TiMoAl2 (P4/mmm)

This crystal was derived from TiTaAl2 (P4/mmm; itself made from TiAl by substitution) by replacing Ta by Mo.

The geometry is from PBE (GPAW, 550 eV cutoff) under symmetry constraints. Values from the machine-learned potential PET-OMat-S follow a separate relaxation.

Computing times, on virtual CPUs of a shared server
Method | k-points | One run
PBE (GPAW) | 14×14×5 | 46 s on 2 CPUs
r2SCAN+rVV10 (VASP) | 14×14×5 | not given
PET-OMat-S | n/a | under 1 s on 1 CPU
One run is the wall time to compute the 4-atom cell from scratch, at fixed geometry with those k-points, plus any analysis of its bands, orbitals and charges, which differs between methods.

A machine-learned potential finds that this structure, once disturbed, distorts and gains at least 9 meV per atom. The plasma energy is the unscreened one, from the bands' slopes on the Fermi surface, which was sampled on a fine grid of its own, and not on the k-mesh. It is not the plasmon's energy, which is shifted by transitions between bands. Among metals that have been measured, Drude fits to optical data mostly come within 10% of such values for simple and noble metals. They are up to about 40% lower for transition metals and their compounds, and lower still for strongly correlated ones. The mean over directions is a root mean square. The product ρλ of resistivity and mean free path follows from the Fermi surface alone, which was sampled on a fine grid of its own, and not on the k-mesh. It assumes one mean free path λ for all electrons, and gives neither ρ nor λ by itself. The smaller it is, the less resistivity a thin film's or wire's surfaces add. As a guide to real films it is rough: among metals that have been measured, fits to resistivity against thickness match it for some, and are larger for most, at times tenfold. The mean over directions is a harmonic one.

The crystal is tetragonal (P4/mmm). Its primitive cell in JSON:
{"lattice_angstrom": [[2.7625, 0.0, 0.0], [0.0, 2.7625, 0.0], [0.0, 0.0, 8.2608]], "species": ["Al", "Al", "Ti", "Mo"], "fractional": [[0.0, 0.0, 0.7532], [0.0, 0.0, 0.2468], [0.5, 0.5, 0.5], [0.5, 0.5, 0.0]]}

At 0 K, PBE in the program VASP finds no imaginary vibration at the zone centre, though PET-OMat-S finds almost no stiffness against one strain.

Property | Method and value
Formation energy (eV/atom) | PBE gives −0.224, PET-OMat-S gives −0.221
Volume per atom (Å³) | PBE gives 15.76, PET-OMat-S gives 15.75
Drude plasma energy (mean over directions), in eV | PBE gives 4.22
Resistivity times mean free path, ρλ (mean over directions), in 10⁻¹⁶ Ω m² | PBE gives 12.7

It has no band gap in PBE, and the states at the Fermi level are mainly Mo d and Ti d.